Relaxed structures: TiCoAl

In TiCoAl, one Al atom in 12 (site 1 of 2) was replaced by Zn or Ga. All runs used one cell of 36 atoms, in which the atoms and the lattice relaxed.

TiCoAl (P63/mmc), relaxed in r2SCAN+rVV10:
{"group": "P6_3/mmc", "cell": {"a": 4.163, "c": 10.682}, "sites": [["Al", "2a", 0, 0, 0], ["Al", "2b", 0, 0, 0.25], ["Co", "4f", "1/3", "2/3", 0.6358], ["Ti", "4f", "1/3", "2/3", 0.1009]]}

TiCoAl (P63/mmc), relaxed in HSE06:
{"group": "P6_3/mmc", "cell": {"a": 4.147, "c": 10.712}, "sites": [["Al", "2a", 0, 0, 0], ["Al", "2b", 0, 0, 0.25], ["Co", "4f", "1/3", "2/3", 0.1347], ["Ti", "4f", "1/3", "2/3", 0.5997]]}

TiCoAl (P63/mmc), relaxed in HISS:
{"group": "P6_3/mmc", "cell": {"a": 4.126, "c": 10.663}, "sites": [["Al", "2a", 0, 0, 0], ["Al", "2b", 0, 0, 0.25], ["Co", "4f", "1/3", "2/3", 0.6345], ["Ti", "4f", "1/3", "2/3", 0.0996]]}

Zn substituting for Al (site 1 of 2) in TiCoAl (P63/mmc), 1 in 12, relaxed in r2SCAN:
{"group": "P-31m", "cell": {"a": 7.229, "c": 10.68}, "sites": [["Al", "1b", 0, 0, 0.5], ["Al", "2c", "1/3", "2/3", 0], ["Al", "2d", "1/3", "2/3", 0.5], ["Al", "2e", 0, 0, 0.2482], ["Al", "4h", "1/3", "2/3", 0.2496], ["Co", "6k", 0, 0.3321, 0.6358], ["Co", "6k", 0, 0.34, 0.8627], ["Ti", "6k", 0, 0.3307, 0.0991], ["Ti", "6k", 0, 0.3331, 0.3988], ["Zn", "1a", 0, 0, 0]]}

Zn substituting for Al (site 1 of 2) in TiCoAl (P63/mmc), 1 in 12, relaxed in PBEsol:
{"group": "P-31m", "cell": {"a": 7.196, "c": 10.655}, "sites": [["Al", "1b", 0, 0, 0.5], ["Al", "2c", "1/3", "2/3", 0], ["Al", "2d", "1/3", "2/3", 0.5], ["Al", "2e", 0, 0, 0.248], ["Al", "4h", "1/3", "2/3", 0.2496], ["Co", "6k", 0, 0.3324, 0.6353], ["Co", "6k", 0, 0.3393, 0.8632], ["Ti", "6k", 0, 0.3307, 0.0991], ["Ti", "6k", 0, 0.333, 0.3988], ["Zn", "1a", 0, 0, 0]]}

Zn substituting for Al (site 1 of 2) in TiCoAl (P63/mmc), 1 in 12, relaxed in r2SCAN+rVV10:
{"group": "P-31m", "cell": {"a": 7.213, "c": 10.653}, "sites": [["Al", "1b", 0, 0, 0.5], ["Al", "2c", "1/3", "2/3", 0], ["Al", "2d", "1/3", "2/3", 0.5], ["Al", "2e", 0, 0, 0.2481], ["Al", "4h", "1/3", "2/3", 0.2496], ["Co", "6k", 0, 0.3322, 0.6359], ["Co", "6k", 0, 0.3398, 0.8627], ["Ti", "6k", 0, 0.3307, 0.0992], ["Ti", "6k", 0, 0.333, 0.3987], ["Zn", "1a", 0, 0, 0]]}

Zn substituting for Al (site 1 of 2) in TiCoAl (P63/mmc), 1 in 12, relaxed in HSE06:
{"group": "P-31m", "cell": {"a": 7.191, "c": 10.68}, "sites": [["Al", "1b", 0, 0, 0.5], ["Al", "2c", "1/3", "2/3", 0], ["Al", "2d", "1/3", "2/3", 0.5], ["Al", "2e", 0, 0, 0.2485], ["Al", "4h", "1/3", "2/3", 0.2499], ["Co", "6k", 0, 0.332, 0.6348], ["Co", "6k", 0, 0.3406, 0.8637], ["Ti", "6k", 0, 0.3317, 0.0985], ["Ti", "6k", 0, 0.3328, 0.4], ["Zn", "1a", 0, 0, 0]]}

Zn substituting for Al (site 1 of 2) in TiCoAl (P63/mmc), 1 in 12, relaxed in HISS:
{"group": "P-31m", "cell": {"a": 7.154, "c": 10.629}, "sites": [["Al", "1b", 0, 0, 0.5], ["Al", "2c", "1/3", "2/3", 0], ["Al", "2d", "1/3", "2/3", 0.5], ["Al", "2e", 0, 0, 0.2485], ["Al", "4h", "1/3", "2/3", 0.25], ["Co", "6k", 0, 0.3317, 0.3651], ["Co", "6k", 0, 0.341, 0.1361], ["Ti", "6k", 0, 0.3321, 0.9017], ["Ti", "6k", 0, 0.3327, 0.5998], ["Zn", "1a", 0, 0, 0]]}

Ga substituting for Al (site 1 of 2) in TiCoAl (P63/mmc), 1 in 12, relaxed in r2SCAN:
{"group": "P-31m", "cell": {"a": 7.225, "c": 10.705}, "sites": [["Al", "1b", 0, 0, 0.5], ["Al", "2c", "1/3", "2/3", 0], ["Al", "2d", "1/3", "2/3", 0.5], ["Al", "2e", 0, 0, 0.2504], ["Al", "4h", "1/3", "2/3", 0.2498], ["Co", "6k", 0, 0.3321, 0.3643], ["Co", "6k", 0, 0.3374, 0.1361], ["Ga", "1a", 0, 0, 0], ["Ti", "6k", 0, 0.3324, 0.8999], ["Ti", "6k", 0, 0.3333, 0.6009]]}

Ga substituting for Al (site 1 of 2) in TiCoAl (P63/mmc), 1 in 12, relaxed in PBEsol:
{"group": "P-31m", "cell": {"a": 7.192, "c": 10.68}, "sites": [["Al", "1b", 0, 0, 0.5], ["Al", "2c", "1/3", "2/3", 0], ["Al", "2d", "1/3", "2/3", 0.5], ["Al", "2e", 0, 0, 0.2503], ["Al", "4h", "1/3", "2/3", 0.2498], ["Co", "6k", 0, 0.3323, 0.6355], ["Co", "6k", 0, 0.337, 0.8642], ["Ga", "1a", 0, 0, 0], ["Ti", "6k", 0, 0.3324, 0.1001], ["Ti", "6k", 0, 0.3333, 0.3991]]}

Ga substituting for Al (site 1 of 2) in TiCoAl (P63/mmc), 1 in 12, relaxed in r2SCAN+rVV10:
{"group": "P-31m", "cell": {"a": 7.209, "c": 10.679}, "sites": [["Al", "1b", 0, 0, 0.5], ["Al", "2c", "1/3", "2/3", 0], ["Al", "2d", "1/3", "2/3", 0.5], ["Al", "2e", 0, 0, 0.2503], ["Al", "4h", "1/3", "2/3", 0.2498], ["Co", "6k", 0, 0.3322, 0.3642], ["Co", "6k", 0, 0.3372, 0.1362], ["Ga", "1a", 0, 0, 0], ["Ti", "6k", 0, 0.3324, 0.8998], ["Ti", "6k", 0, 0.3333, 0.6011]]}

Ga substituting for Al (site 1 of 2) in TiCoAl (P63/mmc), 1 in 12, relaxed in HSE06:
{"group": "P-31m", "cell": {"a": 7.184, "c": 10.707}, "sites": [["Al", "1b", 0, 0, 0.5], ["Al", "2c", "1/3", "2/3", 0], ["Al", "2d", "1/3", "2/3", 0.5], ["Al", "2e", 0, 0, 0.2505], ["Al", "4h", "1/3", "2/3", 0.2499], ["Co", "6k", 0, 0.3321, 0.3655], ["Co", "6k", 0, 0.3375, 0.135], ["Ga", "1a", 0, 0, 0], ["Ti", "6k", 0, 0.3331, 0.9007], ["Ti", "6k", 0, 0.3332, 0.6]]}

Ga substituting for Al (site 1 of 2) in TiCoAl (P63/mmc), 1 in 12, relaxed in HISS:
{"group": "P-31m", "cell": {"a": 7.146, "c": 10.657}, "sites": [["Al", "1b", 0, 0, 0.5], ["Al", "2c", "1/3", "2/3", 0], ["Al", "2d", "1/3", "2/3", 0.5], ["Al", "2e", 0, 0, 0.2504], ["Al", "4h", "1/3", "2/3", 0.2499], ["Co", "6k", 0, 0.332, 0.6343], ["Co", "6k", 0, 0.3376, 0.8652], ["Ga", "1a", 0, 0, 0], ["Ti", "6k", 0, 0.3331, 0.4001], ["Ti", "6k", 0, 0.3332, 0.0991]]}
